Relaxed structures: InSe

Hydrostatic pressure was applied to InSe. The atoms and the lattice relaxed at each pressure.

InSe (P63/mmc), relaxed in LDA (GPAW):
{"group": "P6_3/mmc", "cell": {"a": 3.956, "c": 16.402}, "sites": [["In", "4f", "1/3", "2/3", 0.1667], ["Se", "4f", "1/3", "2/3", 0.5891]]}

InSe (P63/mmc), at 0.5 GPa, relaxed in HSE06+D3 (VASP):
{"group": "P6_3/mmc", "cell": {"a": 4.01, "c": 16.952}, "sites": [["In", "4f", "1/3", "2/3", 0.168], ["Se", "4f", "1/3", "2/3", 0.594]]}

InSe (P63/mmc), at 0.5 GPa, relaxed in rev-vdW-DF2 (VASP):
{"group": "P6_3/mmc", "cell": {"a": 4.035, "c": 16.745}, "sites": [["In", "4f", "1/3", "2/3", 0.1665], ["Se", "4f", "1/3", "2/3", 0.5891]]}

InSe (P63/mmc), at 0.5 GPa, relaxed in r2SCAN+D3(BJ) (VASP):
{"group": "P6_3/mmc", "cell": {"a": 4.006, "c": 16.776}, "sites": [["In", "4f", "1/3", "2/3", 0.1672], ["Se", "4f", "1/3", "2/3", 0.5915]]}

InSe (P63/mmc), at 0.5 GPa, relaxed in LDA (SIESTA):
{"group": "P6_3/mmc", "cell": {"a": 3.99, "c": 16.439}, "sites": [["In", "4f", "1/3", "2/3", 0.1666], ["Se", "4f", "1/3", "2/3", 0.588]]}

InSe (P63/mmc), at 1 GPa, relaxed in HSE06+D3 (VASP):
{"group": "P6_3/mmc", "cell": {"a": 3.995, "c": 16.753}, "sites": [["In", "4f", "1/3", "2/3", 0.1672], ["Se", "4f", "1/3", "2/3", 0.5921]]}

InSe (P63/mmc), at 1 GPa, relaxed in rev-vdW-DF2 (VASP):
{"group": "P6_3/mmc", "cell": {"a": 4.017, "c": 16.611}, "sites": [["In", "4f", "1/3", "2/3", 0.1661], ["Se", "4f", "1/3", "2/3", 0.5878]]}

InSe (P63/mmc), at 1 GPa, relaxed in r2SCAN+D3(BJ) (VASP):
{"group": "P6_3/mmc", "cell": {"a": 3.992, "c": 16.636}, "sites": [["In", "4f", "1/3", "2/3", 0.1667], ["Se", "4f", "1/3", "2/3", 0.5902]]}

InSe (P63/mmc), at 1 GPa, relaxed in LDA (SIESTA):
{"group": "P6_3/mmc", "cell": {"a": 3.975, "c": 16.337}, "sites": [["In", "4f", "1/3", "2/3", 0.1663], ["Se", "4f", "1/3", "2/3", 0.587]]}

InSe (P63/mmc), at 2 GPa, relaxed in HSE06+D3 (VASP):
{"group": "P6_3/mmc", "cell": {"a": 3.967, "c": 16.469}, "sites": [["In", "4f", "1/3", "2/3", 0.1663], ["Se", "4f", "1/3", "2/3", 0.5894]]}

InSe (P63/mmc), at 2 GPa, relaxed in rev-vdW-DF2 (VASP):
{"group": "P6_3/mmc", "cell": {"a": 3.985, "c": 16.409}, "sites": [["In", "4f", "1/3", "2/3", 0.1656], ["Se", "4f", "1/3", "2/3", 0.5857]]}

InSe (P63/mmc), at 2 GPa, relaxed in r2SCAN+D3(BJ) (VASP):
{"group": "P6_3/mmc", "cell": {"a": 3.964, "c": 16.432}, "sites": [["In", "4f", "1/3", "2/3", 0.1662], ["Se", "4f", "1/3", "2/3", 0.5883]]}

InSe (P63/mmc), at 2 GPa, relaxed in LDA (GPAW):
{"group": "P6_3/mmc", "cell": {"a": 3.9, "c": 16.008}, "sites": [["In", "4f", "1/3", "2/3", 0.1656], ["Se", "4f", "1/3", "2/3", 0.585]]}
